Relaxed structures: TiSnPtSe6

In TiSnPtSe6, every Pt atom was replaced by Zr, Nb or W. Each began in the structure of TiSnPtSe6, and the atoms and the lattice relaxed within its symmetry.

TiSnZrSe6 (Cm), held on the lattice of TiSnPtSe6, relaxed in PBE+D3(BJ):
{"group": "Cm", "cell": {"a": 18.605, "b": 3.716, "c": 5.76, "beta": 90.61}, "sites": [["Se", "2a", 0.0489, 0.5, 0.2694], ["Se", "2a", 0.1026, 0, 0.7312], ["Se", "2a", 0.2248, 0, 0.2765], ["Se", "2a", 0.2819, 0.5, 0.7108], ["Se", "2a", 0.3904, 0.5, 0.277], ["Se", "2a", 0.4524, 0, 0.7353], ["Sn", "2a", 0.1661, 0.5, 0.9965], ["Ti", "2a", 0.4958, 0.5, 0.0132], ["Zr", "2a", 0.3372, 0, 0.9899]]}
